Crystal record: CaGe4O4 (I41/amd)

CaGe4O4 was built from CaC4O4 (I41/amd) by replacing C by Ge.

How was it computed?
The geometry is from HSE06 (VASP, 520 eV cutoff) under symmetry constraints. Values from r2SCAN (VASP) follow a separate relaxation.

Computing times, on virtual CPUs of a shared Intel Xeon server
Method | k-points | One run
HSE06 (VASP) | 2×2×2 | 21 min on 16 CPUs
r2SCAN (VASP) | 6×6×6 | 6.9 min on 16 CPUs
LAK (VASP) | 6×6×6 | 22 min on 4 CPUs
One run is the wall time to compute the 18-atom cell from scratch, at fixed geometry with those k-points, plus any analysis of its bands, orbitals and charges, which differs between methods. Semilocal runs correct the energies, forces and stresses of HSE06 (VASP) for a coarse k-mesh, and a single run's time leaves them out.

The cell's proportions changed by 47% as it relaxed. A machine-learned potential finds that this structure, once disturbed, distorts and gains at least 548 meV per atom. Relaxed with PBEsol (VASP) in place of PBEsol (GPAW), this cell has proportions that differ by 4%, so its geometry is uncertain. The HSE06 k-mesh is coarse, which can put its gap about 0.05 eV off.

What does the calculation predict?
Property | Method and value
Band gap (eV) | HSE06 gives 1.17, r2SCAN gives 0.57
Formation energy (eV/atom) | HSE06 gives −0.740, r2SCAN gives −0.812
Volume per atom (Å³) | HSE06 gives 23.36, r2SCAN gives 22.79

In HSE06 the valence edge is mainly Ge p. In VASP, PBEsol gives a formation energy of −0.784 eV/atom (while in GPAW it gives −0.715 eV/atom). BEEF-vdW typically makes a semiconductor's gap 0.9 eV too narrow. BEEF-vdW in the program VASP disagrees on the band gap, giving 0.00 eV. PBEsol in the program GPAW disagrees on the band gap, giving 0.00 eV.

What is known of its stability?
At 0 K, the machine-learned potential MACE-MPA-0 finds it unstable, with imaginary vibration at the zone centre (down to 100i cm⁻¹).

Where are the atoms?
The crystal is tetragonal (I41/amd). Its primitive cell in fractional coordinates:
a, b, c = 9.28, 9.28, 9.28 Å; α, β, γ = 132.95°, 132.95°, 68.74°
Ge 0.7713 0.7713 0
Ge 0.9787 0.4787 0.5
Ge 0.5213 0.0213 0.5
Ge 0.2287 0.2287 0
Ge 0.9306 0.9306 0
Ge 0.8194 0.3194 0.5
Ge 0.6806 0.1806 0.5
Ge 0.0694 0.0694 0
O 0.5235 0.7248 0.7987
O 0.2265 0.5252 0.7013
O 0.4748 0.1761 0.7013
O 0.2752 0.0739 0.7987
O 0.9261 0.7248 0.2013
O 0.8239 0.5252 0.2987
O 0.4748 0.7735 0.2987
O 0.2752 0.4765 0.2013
Ca 0.25 0.75 0.5
Ca 0.5 0.5 0